Relaxed structures: Fe3Ge

In Fe3Ge, every Fe atom was replaced by Cu, Mo or Os. Each began in the structure of Fe3Ge, and the atoms and the lattice relaxed within its symmetry.

Fe3Ge (Pm-3m), spin-polarized, relaxed in PBEsol (VASP):
{"group": "Pm-3m", "cell": {"a": 3.584}, "sites": [["Fe", "3c", 0, 0.5, 0.5], ["Ge", "1a", 0, 0, 0]]}

Fe3Ge (Pm-3m), spin-polarized, relaxed in r2SCAN (GPAW) (doubtful):
{"group": "Pm-3m", "cell": {"a": 3.677}, "sites": [["Fe", "3c", 0, 0.5, 0.5], ["Ge", "1a", 0, 0, 0]]}

Cu3Ge (Pm-3m), relaxed in PBEsol (VASP):
{"group": "Pm-3m", "cell": {"a": 3.66}, "sites": [["Cu", "3c", 0, 0.5, 0.5], ["Ge", "1a", 0, 0, 0]]}

Cu3Ge (Pm-3m), relaxed in r2SCAN (GPAW):
{"group": "Pm-3m", "cell": {"a": 3.682}, "sites": [["Cu", "3c", 0, 0.5, 0.5], ["Ge", "1a", 0, 0, 0]]}

Mo3Ge (Pm-3m), relaxed in PBEsol (VASP):
{"group": "Pm-3m", "cell": {"a": 3.913}, "sites": [["Ge", "1a", 0, 0, 0], ["Mo", "3c", 0, 0.5, 0.5]]}

Mo3Ge (Pm-3m), relaxed in r2SCAN (GPAW):
{"group": "Pm-3m", "cell": {"a": 3.938}, "sites": [["Ge", "1a", 0, 0, 0], ["Mo", "3c", 0, 0.5, 0.5]]}

Os3Ge (Pm-3m), spin-polarized, unstable to distortion according to a learned potential, relaxed in PBEsol (VASP):
{"group": "Pm-3m", "cell": {"a": 3.843}, "sites": [["Ge", "1a", 0, 0, 0], ["Os", "3c", 0, 0.5, 0.5]]}

Os3Ge (Pm-3m), spin-polarized, unstable to distortion according to a learned potential, relaxed in r2SCAN (GPAW) (doubtful):
{"group": "Pm-3m", "cell": {"a": 3.858}, "sites": [["Ge", "1a", 0, 0, 0], ["Os", "3c", 0, 0.5, 0.5]]}

Os3Ge (Pm-3m), held on the lattice of Fe3Ge, relaxed in PBEsol (VASP):
{"group": "Pm-3m", "cell": {"a": 3.584}, "sites": [["Ge", "1a", 0, 0, 0], ["Os", "3c", 0, 0.5, 0.5]]}

Os3Ge (Pm-3m), held on the lattice of Fe3Ge, relaxed in r2SCAN (GPAW):
{"group": "Pm-3m", "cell": {"a": 3.677}, "sites": [["Ge", "1a", 0, 0, 0], ["Os", "3c", 0, 0.5, 0.5]]}
